Trigonal InAsO4 from first principles

This crystal was modelled from GaAsO4 (P3121) by replacing Ga by In.

How was it computed?
PBEsol: plane-wave DFT (VASP), gave the structure
HSE03: hybrid DFT (VASP), at the PBEsol geometry
MACE-MPA-0: machine-learned potential, relaxed for itself

Computing times, on virtual CPUs of a shared server
Method | k-points | One run
PBEsol (VASP) | 5×5×2 | 3.2 min on 1 CPU
mBJ (VASP) | 5×5×2 | 4.3 min on 2 CPUs
HSE03 (VASP) | 3×3×1 | 4.5 min on 4 CPUs
MACE-MPA-0 | n/a | under 1 s on 1 CPU
One run is the wall time to compute the 18-atom cell from scratch, at fixed geometry with those k-points, plus any analysis of its bands, orbitals and charges, which differs between methods.

Where are the atoms?
The crystal is trigonal (P3121). Its primitive cell in extended XYZ format, in Å:
18
Lattice="2.5365 0 4.3933 -5.073 0 0 0 -12.1675 0" pbc="T T T"
O -1.151 -1.716 1.34
O -3.122 -5.772 2.726
O -3.337 -9.828 0.327
O -0.8 -6.395 4.067
O 1.385 -2.34 3.053
O -0.585 -10.451 1.667
O -0.823 -4.684 1.752
O 1.431 -8.74 2.805
O -0.608 -0.629 4.23
O -3.145 -3.427 0.163
O -3.359 -11.539 2.642
O -1.106 -7.483 1.588
In 1.118 -4.056 1.936
In -2.236 -8.112 0
In -1.419 0 2.457
As 1.085 -10.14 1.88
As -2.17 -2.028 0
As -1.451 -6.084 2.514

What is known of its stability?
At 0 K, MACE-MPA-0 finds no imaginary vibration in a supercell of 72 atoms.

What does the calculation predict?
Band gap (eV): PBEsol gives 2.37, HSE03 gives 3.95
Formation energy (eV/atom): PBEsol gives −1.373, MACE-MPA-0 gives −1.500
Volume per atom (Å³): PBEsol gives 15.07, MACE-MPA-0 gives 17.34
Bulk modulus (GPa): MACE-MPA-0 gives 20
Harmonic-mean electron mass (m_e): PBEsol gives 0.371

In PBEsol the gap is indirect; the valence edge is mainly O p; the conduction edge is mainly O p and In s. mBJ in the program VASP disagrees on the harmonic-mean electron mass, giving 0.517 m_e.